Relaxed structures: RbK2TeF

In RbK2TeF, every K atom was replaced by Li, Na or Cs. Each began in the structure of RbK2TeF, and the atoms and the lattice relaxed within its symmetry.

RbK2TeF (P4/mmm), relaxed in PBEsol (VASP):
{"group": "P4/mmm", "cell": {"a": 5.279, "c": 5.386}, "sites": [["F", "1b", 0, 0, 0.5], ["K", "2e", 0, 0.5, 0.5], ["Rb", "1a", 0, 0, 0], ["Te", "1c", 0.5, 0.5, 0]]}

RbK2TeF (P4/mmm), relaxed in r2SCAN (VASP):
{"group": "P4/mmm", "cell": {"a": 5.323, "c": 5.424}, "sites": [["F", "1b", 0, 0, 0.5], ["K", "2e", 0, 0.5, 0.5], ["Rb", "1a", 0, 0, 0], ["Te", "1c", 0.5, 0.5, 0]]}

RbK2TeF (P4/mmm), relaxed in WC (GPAW):
{"group": "P4/mmm", "cell": {"a": 5.279, "c": 5.393}, "sites": [["F", "1b", 0, 0, 0.5], ["K", "2e", 0, 0.5, 0.5], ["Rb", "1a", 0, 0, 0], ["Te", "1c", 0.5, 0.5, 0]]}

RbLi2TeF (P4/mmm), unstable to distortion according to a learned potential, relaxed in PBEsol (VASP):
{"group": "P4/mmm", "cell": {"a": 4.755, "c": 5.057}, "sites": [["F", "1b", 0, 0, 0.5], ["Li", "2e", 0, 0.5, 0.5], ["Rb", "1a", 0, 0, 0], ["Te", "1c", 0.5, 0.5, 0]]}

RbLi2TeF (P4/mmm), unstable to distortion according to a learned potential, relaxed in r2SCAN (VASP):
{"group": "P4/mmm", "cell": {"a": 4.808, "c": 5.1}, "sites": [["F", "1b", 0, 0, 0.5], ["Li", "2e", 0, 0.5, 0.5], ["Rb", "1a", 0, 0, 0], ["Te", "1c", 0.5, 0.5, 0]]}

RbLi2TeF (P4/mmm), unstable to distortion according to a learned potential, relaxed in WC (GPAW):
{"group": "P4/mmm", "cell": {"a": 4.757, "c": 5.058}, "sites": [["F", "1b", 0, 0, 0.5], ["Li", "2e", 0, 0.5, 0.5], ["Rb", "1a", 0, 0, 0], ["Te", "1c", 0.5, 0.5, 0]]}

RbNa2TeF (P4/mmm), unstable to distortion according to a learned potential, relaxed in PBEsol (VASP):
{"group": "P4/mmm", "cell": {"a": 4.953, "c": 5.194}, "sites": [["F", "1b", 0, 0, 0.5], ["Na", "2e", 0, 0.5, 0.5], ["Rb", "1a", 0, 0, 0], ["Te", "1c", 0.5, 0.5, 0]]}

RbNa2TeF (P4/mmm), unstable to distortion according to a learned potential, relaxed in r2SCAN (VASP):
{"group": "P4/mmm", "cell": {"a": 4.977, "c": 5.216}, "sites": [["F", "1b", 0, 0, 0.5], ["Na", "2e", 0, 0.5, 0.5], ["Rb", "1a", 0, 0, 0], ["Te", "1c", 0.5, 0.5, 0]]}

RbNa2TeF (P4/mmm), unstable to distortion according to a learned potential, relaxed in WC (GPAW):
{"group": "P4/mmm", "cell": {"a": 4.958, "c": 5.2}, "sites": [["F", "1b", 0, 0, 0.5], ["Na", "2e", 0, 0.5, 0.5], ["Rb", "1a", 0, 0, 0], ["Te", "1c", 0.5, 0.5, 0]]}

RbCs2TeF (P4/mmm), relaxed in PBEsol (VASP):
{"group": "P4/mmm", "cell": {"a": 5.727, "c": 5.576}, "sites": [["Cs", "2e", 0, 0.5, 0.5], ["F", "1b", 0, 0, 0.5], ["Rb", "1a", 0, 0, 0], ["Te", "1c", 0.5, 0.5, 0]]}

RbCs2TeF (P4/mmm), relaxed in r2SCAN (VASP):
{"group": "P4/mmm", "cell": {"a": 5.805, "c": 5.653}, "sites": [["Cs", "2e", 0, 0.5, 0.5], ["F", "1b", 0, 0, 0.5], ["Rb", "1a", 0, 0, 0], ["Te", "1c", 0.5, 0.5, 0]]}

RbCs2TeF (P4/mmm), relaxed in WC (GPAW):
{"group": "P4/mmm", "cell": {"a": 5.728, "c": 5.577}, "sites": [["Cs", "2e", 0, 0.5, 0.5], ["F", "1b", 0, 0, 0.5], ["Rb", "1a", 0, 0, 0], ["Te", "1c", 0.5, 0.5, 0]]}
